ZrNi2In5 (I4/mmm)

ZrNi2In5 was built from ZrNi2Al5 (I4/mmm) by replacing Al by In.

r2SCAN: meta-GGA DFT (VASP), gave the structure
PBEsol: plane-wave DFT (Quantum ESPRESSO), relaxed for itself
MACE-MPA-0: machine-learned potential, relaxed for itself
SOGGA: plane-wave DFT (VASP), relaxed for itself

Computing times, on virtual CPUs of a shared Intel Xeon server
Method | k-points | One run
r2SCAN (VASP) | 10×10×10 | not given
r2SCAN (GPAW) | 10×10×10 | 35 min on 8 CPUs
PBEsol (Quantum ESPRESSO) | 10×10×10 | not given
SOGGA (VASP) | 10×10×10 | not given
rSCAN (VASP) | 10×10×10 | not given
MACE-MPA-0 | n/a | under 1 s on 1 CPU
PBEsol+DMFT (w2dynamics) | 8×8×8 | not given
One run is the wall time to compute the 8-atom cell from scratch, at fixed geometry with those k-points, plus any analysis of its bands, orbitals and charges, which differs between methods. DMFT's k-points and times are for primitive cells, which can have fewer atoms, and one run covers its bands and all the iterations of its loop.

The properties listed below are for a state with no moment on Ni. SOGGA is a GGA for solids, which keeps the gradient expansion to second order. The density of states is a broadened average over interpolated bands, and can be 20% or more from the value at the Fermi level itself.

The crystal is tetragonal (I4/mmm). Its primitive cell in extended XYZ format, in Å:
8
Lattice="0 -4.3433 0 -4.3433 0 0 2.1716 -2.1716 -7.9449" pbc="T T T"
In -2.172 -2.172 0
In -2.172 -4.343 -5.581
In 0 -2.172 -2.364
In 0 -2.172 -5.581
In -2.172 -4.343 -2.364
Ni -2.172 -2.172 -4.112
Ni 0 -4.343 -3.833
Zr 0 0 0

At 0 K, MACE-MPA-0 finds no imaginary vibration in a supercell of 32 atoms.

Property | Method and value
Formation energy (eV/atom) | r2SCAN gives −0.236, PBEsol gives −0.220, MACE-MPA-0 gives −0.161, SOGGA gives −0.253
Volume per atom (Å³) | r2SCAN gives 18.73, PBEsol gives 18.34, MACE-MPA-0 gives 19.26, SOGGA gives 18.10
Bulk modulus (GPa) | MACE-MPA-0 gives 88
Density of states at E_F (states/eV per atom) | r2SCAN gives 0.36, PBEsol gives 0.37, SOGGA gives 0.37

It has no band gap in r2SCAN, and the states at the Fermi level are mainly Ni d and Zr d. Dynamical mean-field theory (PBEsol+DMFT in w2dynamics; U = 8.5 eV and J = 0.93 eV on Ni d) describes the paramagnet at 600 K. Such results depend on U and J. The paramagnet is a Fermi liquid. It has a mass enhancement of 1.1 and no large unscreened d moment.